Ta3MoSnP3 (Amm2)

This crystal was derived from Ta3MoAsP3 (Amm2; itself made from TaP by substitution) by replacing As by Sn.

Method
Structure relaxed by r2SCAN in our DFT code. Relaxed separately: PBEsol (our DFT code).

Computing times, on virtual CPUs of a shared AMD EPYC server
Method | k-points | One run
r2SCAN (our DFT code) | 12×7×7 | 2.4 min on 1 CPU
PBEsol (our DFT code) | 12×7×7 | 76 s on 1 CPU
r2SCAN-L (VASP) | 12×7×7 | not given
r2SCAN+D3(BJ)-ATM (our DFT code) | 12×7×7 | 85 s on 1 CPU
HSE06 (our DFT code) | 10×6×6 | 2.1 min on 6 CPUs
One run is the wall time to compute the 8-atom cell from scratch, at fixed geometry with those k-points, plus any analysis of its bands, orbitals and charges, which differs between methods.

The formation energy's elemental references include orthorhombic P. The resistivity is only the part that phonons cause in a perfect, ordered crystal, by the Boltzmann equation with harmonic phonons and no thermal expansion. In tests, half of 74 compounds measured 1.1 to 2 times r2SCAN's value, or 1.2 to 2.1 times PBEsol's, in part from their defects. A quarter measured more, carbides often several times as much, and a few about a third less than was computed. Spin-orbit coupling is left out, and can matter with Ta: in tests with Ta, W, Re, Ir and Pt, leaving it out put the resistivity 4 to 36% low. With a mean free path under about 3 nm a real metal's resistivity begins to saturate. That is left out, and may be why PBEsol puts titanium's and vanadium's about 25% high. Vanadium's is 60% high in r2SCAN, which makes its coupling too strong. The mean over directions is the inverse of the mean conductivity, and is near a polycrystal's value.

Structure
data_Ta3MoSnP3
_symmetry_space_group_name_H-M 'Amm2'
_symmetry_Int_Tables_number 38
_cell_length_a 3.32
_cell_length_b 6.813
_cell_length_c 11.912
_cell_angle_alpha 90
_cell_angle_beta 90
_cell_angle_gamma 90
loop_
_atom_site_label
_atom_site_fract_x
_atom_site_fract_y
_atom_site_fract_z
P1 0.5 0.2485 0.2478
P2 0.5 0 0.5002
Sn1 0.5 0 0.007
Mo1 0 0 0.1843
Ta1 0 0.2283 0.4065
Ta2 0 0 0.6666

Properties
Property | Method and value
Formation energy (eV/atom) | r2SCAN gives −0.531, PBEsol gives −0.568
Volume per atom (Å³) | r2SCAN gives 16.84, PBEsol gives 16.43
Resistivity from phonons at 300 K (mean over directions), in μΩ cm | r2SCAN gives 116.8
Bulk modulus (GPa) | PBEsol gives 185

It has no band gap in r2SCAN, and the states at the Fermi level are mainly Ta d and Mo d. It has none in HSE06 either.

Stability
At 0 K, r2SCAN finds no imaginary vibration in a supercell of 128 atoms.